Relaxed structures: MnPtSn

In MnPtSn, one Mn atom in 8 was replaced by V, Co or Zn. All runs used one cell of 24 atoms, in which the atoms and the lattice relaxed.

V substituting for Mn in MnPtSn (F-43m), 1 in 8, spin-polarized, relaxed in PBEsol (doubtful):
{"group": "F-43m", "cell": {"a": 12.233}, "sites": [["Mn", "4b", 0, 0, 0.5], ["Mn", "24g", 0.0016, 0.25, 0.75], ["Pt", "16e", 0.1221, 0.1221, 0.8779], ["Pt", "16e", 0.1255, 0.1255, 0.3745], ["Sn", "4c", 0.25, 0.25, 0.25], ["Sn", "4d", 0.25, 0.25, 0.75], ["Sn", "24f", 0, 0, 0.2526], ["V", "4a", 0, 0, 0]]}

Co substituting for Mn in MnPtSn (F-43m), 1 in 8, spin-polarized, relaxed in PBEsol:
{"group": "F-43m", "cell": {"a": 12.213}, "sites": [["Co", "4a", 0, 0, 0], ["Mn", "4b", 0, 0, 0.5], ["Mn", "24g", 0.0001, 0.25, 0.75], ["Pt", "16e", 0.1235, 0.1235, 0.8765], ["Pt", "16e", 0.1252, 0.1252, 0.3748], ["Sn", "4c", 0.25, 0.25, 0.25], ["Sn", "4d", 0.25, 0.25, 0.75], ["Sn", "24f", 0, 0, 0.2499]]}

Zn substituting for Mn in MnPtSn (F-43m), 1 in 8, spin-polarized, relaxed in PBEsol:
{"group": "F-43m", "cell": {"a": 12.258}, "sites": [["Mn", "4b", 0, 0, 0.5], ["Mn", "24g", 0.0017, 0.25, 0.25], ["Pt", "16e", 0.1249, 0.1249, 0.8751], ["Pt", "16e", 0.125, 0.125, 0.375], ["Sn", "4c", 0.25, 0.25, 0.25], ["Sn", "4d", 0.25, 0.25, 0.75], ["Sn", "24f", 0, 0, 0.2509], ["Zn", "4a", 0, 0, 0]]}
